Relaxed structures: SiC

In SiC, every Si atom was replaced by Sn, Ta or W. Each began in the structure of SiC, and the atoms and the lattice relaxed within its symmetry.

SiC (R3m), unstable to distortion according to a learned potential, relaxed in rev-vdW-DF2 (VASP):
{"group": "R3m", "cell": {"a": 3.095, "c": 21.783}, "sites": [["C", "3a", 0, 0, 0.7431], ["C", "3a", 0, 0, 0.9245], ["Si", "3a", 0, 0, 0.0751], ["Si", "3a", 0, 0, 0.2573]]}

SnC (R3m), unstable to distortion according to a learned potential, relaxed in rev-vdW-DF2 (VASP):
{"group": "R3m", "cell": {"a": 3.568, "c": 18.923}, "sites": [["C", "3a", 0, 0, 0.7623], ["C", "3a", 0, 0, 0.9402], ["Sn", "3a", 0, 0, 0.0619], ["Sn", "3a", 0, 0, 0.2356]]}

TaC (R3m), unstable to distortion according to a learned potential, relaxed in rev-vdW-DF2 (VASP):
{"group": "R3m", "cell": {"a": 3.198, "c": 17.529}, "sites": [["C", "3a", 0, 0, 0.7877], ["C", "3a", 0, 0, 0.9391], ["Ta", "3a", 0, 0, 0.0558], ["Ta", "3a", 0, 0, 0.2174]]}

WC (R3m), relaxed in rev-vdW-DF2 (VASP):
{"group": "R3m", "cell": {"a": 2.955, "c": 16.613}, "sites": [["C", "3a", 0, 0, 0.1253], ["C", "3a", 0, 0, 0.2906], ["W", "3a", 0, 0, 0.7077], ["W", "3a", 0, 0, 0.8764]]}
